YMnFeC2 (I-4m2)

The starting structure is a calculated one from the Alexandria database (agm005020491).

The geometry is from PBEsol (our DFT code, 420 eV cutoff) under symmetry constraints. Values from the machine-learned potential MACE-MPA-0, r2SCAN (VASP) and mBEEF (VASP) follow a separate relaxation.

Computing times, on virtual CPUs of a shared AMD EPYC server
Method | k-points | One run
PBEsol (our DFT code) | 11×11×11 | 68 s on 1 CPU
r2SCAN (VASP) | 11×11×11 | not given
mBEEF (VASP) | 11×11×11 | not given
MACE-MPA-0 | n/a | under 1 s on 1 CPU
PBEsol+DMFT (w2dynamics) | 16×16×16 | not given
One run is the wall time to compute the 5-atom cell from scratch, at fixed geometry with those k-points, plus any analysis of its bands, orbitals and charges, which differs between methods. DMFT's k-points and times are for primitive cells, which can have fewer atoms, and one run covers its bands and all the iterations of its loop.

The formation energy's elemental references include diamond-cubic C and antiferromagnetic fcc Mn. mBEEF is a meta-GGA that was fitted to molecules, solids and adsorption together. The density of states is a broadened average over interpolated bands, and can be 20% or more from the value at the Fermi level itself. Bulk YMnFeC2 was computed with parallel spins. At its relaxed geometry under PBEsol, one antiparallel start ends within 15 meV per magnetic atom, so the true order is left open.

Property | PBEsol | MACE-MPA-0 | r2SCAN | mBEEF
Formation energy (eV/atom) | −0.329 | −0.285 | n/a | n/a
Spin moment per atom (μB) | 0.08 | n/a | 0.53 | 0.53
Volume per atom (Å³) | 11.23 | 11.39 | n/a | n/a
Bulk modulus (GPa) | 160 | 159 | n/a | n/a
Density of states at E_F (states/eV per atom) | 0.76 | n/a | 0.42 | 0.40
Shear modulus (GPa) | 82 | 68 | n/a | n/a

It has no band gap in PBEsol, and the states at the Fermi level are mainly Mn d and Fe d. r2SCAN in our DFT code has no result, as its electronic state failed the program's own checks. The hybrid HSE06 in our DFT code has no result, as its electronic state failed the program's own checks. Dynamical mean-field theory (PBEsol+DMFT in w2dynamics; U = 6.6 eV and J = 0.82 eV on Fe d; U = 6 eV and J = 0.76 eV on Mn d) describes the paramagnet at 600 K. Such results depend on U and J. The paramagnet is a Fermi liquid. It has a mass enhancement of 1.3 and no large unscreened d moment.

At 0 K, PBEsol finds no imaginary vibration at the zone centre.

Tetragonal, I-4m2 (No. 119), with a = 3.460 Å, c = 9.380 Å
C 4e (0, 0, 0.338)
Mn 2c (0, 1/2, 1/4)
Fe 2d (1/2, 0, 1/4)
Y 2a (0, 0, 0)